Relaxed structures: Al3GaP4

One point defect at a time was put into Al3GaP4: P vacancy; P-on-Ga antisite; P interstitial. The perfect cell has 32 atoms. Its lattice was held, and the atoms relaxed.

A neutral P-on-Ga antisite in Al3GaP4 (P-43m), 32-atom cell, relaxed in PBE (VASP):
{"group": "I-43m", "cell": {"a": 11.012}, "sites": [["Al", "24g", 0.0011, 0.2503, 0.7497], ["Ga", "6b", 0, 0, 0.5], ["P", "2a", 0, 0, 0], ["P", "8c", 0.127, 0.127, 0.127], ["P", "24g", 0.125, 0.3744, 0.3744]]}

A neutral P interstitial in Al3GaP4 (P-43m), 32-atom cell, spin-polarized, relaxed in PBE (VASP):
33
Lattice="-5.5059 -5.5059 5.5059 5.5059 -5.5059 5.5059 5.5059 5.5059 5.5059" pbc="T T T"
Al -0.032 -2.727 2.742
P 1.331 -4.085 4.109
P 1.323 1.296 4.11
P -4.095 -4.099 4.152
Ga 2.813 -2.77 5.446
Al 5.528 -5.428 5.54
Ga -2.722 -2.731 5.504
Al -0.021 -0.045 5.527
Ga 2.564 2.501 5.695
P -1.391 -4.195 6.845
P 1.468 -1.422 6.791
P 4.15 -4.085 6.928
P 6.914 -1.386 6.915
P 4.148 1.296 6.936
P 6.85 4.12 6.851
P 1.282 -6.921 6.977
Al 0.198 -2.978 8.061
Al -2.765 -5.545 8.244
Al 2.766 -5.54 8.24
Al 8.224 0.078 8.237
Al -0.048 -8.293 8.306
Al 5.517 -2.727 8.291
Al 2.731 -0.045 8.28
P -0.621 -0.997 8.88
P -1.364 -6.874 9.623
P 4.131 -6.874 9.629
P 4.136 -1.368 9.633
P 1.414 -4.195 9.65
P 8.88 -1.019 10.39
Al 0.015 -5.545 11.024
Ga 2.754 -2.731 10.981
Al 5.525 -0.034 10.999
P 4.107 -4.099 12.354
